Relaxed structures: PuTe

Films of PuTe with (110) faces were cut to different thicknesses. Each has the bulk's composition, and bare surfaces. The in-plane lattice was held at the bulk's, and all atoms relaxed.

The (110) surface of PuTe (Fm-3m), 4.3 Å film, spin-polarized, relaxed in PBEsol:
4
Lattice="4.3645 0 0 0 6.1723 0 0 0 15.172" pbc="T T F"
Te 2.182 0 6.175
Pu 2.182 3.086 6.884
Pu 0 0 8.288
Te 0 3.086 8.997

The (110) surface of PuTe (Fm-3m), 6.5 Å film, spin-polarized, relaxed in PBEsol:
6
Lattice="4.3645 0 0 0 6.1723 0 0 0 17.344" pbc="T T F"
Te 2.182 0 6.411
Pu 2.182 3.086 6.586
Pu 0 0 8.672
Te 0 3.086 8.672
Pu 2.182 3.086 10.758
Te 2.182 0 10.933

The (110) surface of PuTe (Fm-3m), 8.7 Å film, spin-polarized, relaxed in PBEsol:
8
Lattice="4.3645 0 0 0 6.1723 0 0 0 19.5159" pbc="T T F"
Te 2.182 0 6.279
Pu 2.182 3.086 6.704
Pu 0 0 8.48
Te 0 3.086 8.807
Te 2.182 0 10.709
Pu 2.182 3.086 11.036
Pu 0 0 12.812
Te 0 3.086 13.236

The (110) surface of PuTe (Fm-3m), 10.9 Å film, spin-polarized, relaxed in PBEsol:
10
Lattice="4.3645 0 0 0 6.1723 0 0 0 21.6879" pbc="T T F"
Te 2.182 0 6.349
Pu 2.182 3.086 6.634
Pu 0 0 8.578
Te 0 3.086 8.702
Te 2.182 0 10.844
Pu 2.182 3.086 10.844
Te 0 3.086 12.986
Pu 0 0 13.11
Pu 2.182 3.086 15.054
Te 2.182 0 15.339
